Relaxed structures: Na2UO4

In Na2UO4, every Na atom was replaced by Li, K or Ag. Each began in the structure of Na2UO4, and the atoms and the lattice relaxed within its symmetry.

Na2UO4 (Cmmm), relaxed in r2SCAN (our DFT code):
{"group": "Cmmm", "cell": {"a": 6.681, "b": 9.694, "c": 3.491}, "sites": [["Na", "4f", 0.25, 0.25, 0.5], ["O", "4h", 0.1939, 0, 0.5], ["O", "4i", 0, 0.1997, 0], ["U", "2a", 0, 0, 0]]}

Na2UO4 (Cmmm), relaxed in PBEsol (our DFT code):
{"group": "Cmmm", "cell": {"a": 6.714, "b": 9.745, "c": 3.475}, "sites": [["Na", "4f", 0.25, 0.25, 0.5], ["O", "4h", 0.1915, 0, 0.5], ["O", "4i", 0, 0.1992, 0], ["U", "2a", 0, 0, 0]]}

Na2UO4 (Cmmm), relaxed in LDA+U (VASP):
{"group": "Cmmm", "cell": {"a": 6.569, "b": 9.477, "c": 3.49}, "sites": [["Na", "4f", 0.25, 0.25, 0.5], ["O", "4h", 0.1988, 0, 0.5], ["O", "4i", 0, 0.2034, 0], ["U", "2a", 0, 0, 0]]}

Na2UO4 (Cmmm), relaxed in GAM (VASP):
{"group": "Cmmm", "cell": {"a": 6.86, "b": 9.795, "c": 3.54}, "sites": [["Na", "4f", 0.25, 0.25, 0.5], ["O", "4h", 0.1907, 0, 0.5], ["O", "4i", 0, 0.1972, 0], ["U", "2a", 0, 0, 0]]}

Na2UO4 (Cmmm), relaxed in r2SCAN+D3(BJ) (our DFT code):
{"group": "Cmmm", "cell": {"a": 6.553, "b": 9.647, "c": 3.485}, "sites": [["Na", "4f", 0.25, 0.25, 0.5], ["O", "4h", 0.1976, 0, 0.5], ["O", "4i", 0, 0.2006, 0], ["U", "2a", 0, 0, 0]]}

Na2UO4 (Cmmm), relaxed in HSE06 (our DFT code):
{"group": "Cmmm", "cell": {"a": 6.85, "b": 9.632, "c": 3.479}, "sites": [["Na", "4f", 0.25, 0.25, 0.5], ["O", "4h", 0.1891, 0, 0.5], ["O", "4i", 0, 0.1977, 0], ["U", "2a", 0, 0, 0]]}

Na2UO4 (Cmmm), relaxed in revPBE0 (our DFT code):
{"group": "Cmmm", "cell": {"a": 7.002, "b": 9.695, "c": 3.494}, "sites": [["Na", "4f", 0.25, 0.25, 0.5], ["O", "4h", 0.1861, 0, 0.5], ["O", "4i", 0, 0.1964, 0], ["U", "2a", 0, 0, 0]]}

Li2UO4 (Cmmm), unstable to distortion according to a learned potential, relaxed in PBEsol (our DFT code):
{"group": "Cmmm", "cell": {"a": 6.065, "b": 8.454, "c": 3.463}, "sites": [["Li", "4f", 0.25, 0.25, 0.5], ["O", "4h", 0.2119, 0, 0.5], ["O", "4i", 0, 0.2277, 0], ["U", "2a", 0, 0, 0]]}

Li2UO4 (Cmmm), unstable to distortion according to a learned potential, relaxed in GAM (VASP):
{"group": "Cmmm", "cell": {"a": 6.477, "b": 8.309, "c": 3.556}, "sites": [["Li", "4f", 0.25, 0.25, 0.5], ["O", "4h", 0.2025, 0, 0.5], ["O", "4i", 0, 0.2287, 0], ["U", "2a", 0, 0, 0]]}

Li2UO4 (Cmmm), unstable to distortion according to a learned potential, relaxed in r2SCAN+D3(BJ) (our DFT code):
{"group": "Cmmm", "cell": {"a": 5.998, "b": 8.328, "c": 3.48}, "sites": [["Li", "4f", 0.25, 0.25, 0.5], ["O", "4h", 0.2154, 0, 0.5], ["O", "4i", 0, 0.2302, 0], ["U", "2a", 0, 0, 0]]}

Li2UO4 (Cmmm), unstable to distortion according to a learned potential, relaxed in HSE06 (our DFT code):
{"group": "Cmmm", "cell": {"a": 6.396, "b": 8.149, "c": 3.497}, "sites": [["Li", "4f", 0.25, 0.25, 0.5], ["O", "4h", 0.203, 0, 0.5], ["O", "4i", 0, 0.23, 0], ["U", "2a", 0, 0, 0]]}

Li2UO4 (Cmmm), unstable to distortion according to a learned potential, relaxed in revPBE0 (our DFT code) (doubtful: it relaxed to a cell whose proportions differ from the given one's by over 8%):
{"group": "Cmmm", "cell": {"a": 6.605, "b": 8.146, "c": 3.518}, "sites": [["Li", "4f", 0.25, 0.25, 0.5], ["O", "4h", 0.1981, 0, 0.5], ["O", "4i", 0, 0.2297, 0], ["U", "2a", 0, 0, 0]]}

K2UO4 (Cmmm), relaxed in GAM (VASP):
{"group": "Cmmm", "cell": {"a": 8.011, "b": 10.739, "c": 3.588}, "sites": [["K", "4f", 0.25, 0.25, 0.5], ["O", "4h", 0.1644, 0, 0.5], ["O", "4i", 0, 0.179, 0], ["U", "2a", 0, 0, 0]]}

K2UO4 (Cmmm), relaxed in r2SCAN+D3(BJ) (our DFT code):
{"group": "Cmmm", "cell": {"a": 7.825, "b": 10.638, "c": 3.526}, "sites": [["K", "4f", 0.25, 0.25, 0.5], ["O", "4h", 0.1665, 0, 0.5], ["O", "4i", 0, 0.1809, 0], ["U", "2a", 0, 0, 0]]}

K2UO4 (Cmmm), relaxed in HSE06 (our DFT code):
{"group": "Cmmm", "cell": {"a": 8.06, "b": 10.586, "c": 3.517}, "sites": [["K", "4f", 0.25, 0.25, 0.5], ["O", "4h", 0.1618, 0, 0.5], ["O", "4i", 0, 0.1791, 0], ["U", "2a", 0, 0, 0]]}

K2UO4 (Cmmm), relaxed in revPBE0 (our DFT code):
{"group": "Cmmm", "cell": {"a": 8.21, "b": 10.645, "c": 3.534}, "sites": [["K", "4f", 0.25, 0.25, 0.5], ["O", "4h", 0.1598, 0, 0.5], ["O", "4i", 0, 0.1781, 0], ["U", "2a", 0, 0, 0]]}

Ag2UO4 (Cmmm), unstable to distortion according to a learned potential, relaxed in PBEsol (our DFT code):
{"group": "Cmmm", "cell": {"a": 5.87, "b": 11.121, "c": 3.439}, "sites": [["Ag", "4f", 0.25, 0.25, 0.5], ["O", "4h", 0.2131, 0, 0.5], ["O", "4i", 0, 0.1827, 0], ["U", "2a", 0, 0, 0]]}

Ag2UO4 (Cmmm), unstable to distortion according to a learned potential, relaxed in LDA+U (VASP):
{"group": "Cmmm", "cell": {"a": 5.769, "b": 10.694, "c": 3.476}, "sites": [["Ag", "4f", 0.25, 0.25, 0.5], ["O", "4h", 0.2201, 0, 0.5], ["O", "4i", 0, 0.189, 0], ["U", "2a", 0, 0, 0]]}

Ag2UO4 (Cmmm), unstable to distortion according to a learned potential, relaxed in r2SCAN+D3(BJ) (our DFT code):
{"group": "Cmmm", "cell": {"a": 5.969, "b": 10.952, "c": 3.467}, "sites": [["Ag", "4f", 0.25, 0.25, 0.5], ["O", "4h", 0.212, 0, 0.5], ["O", "4i", 0, 0.1833, 0], ["U", "2a", 0, 0, 0]]}
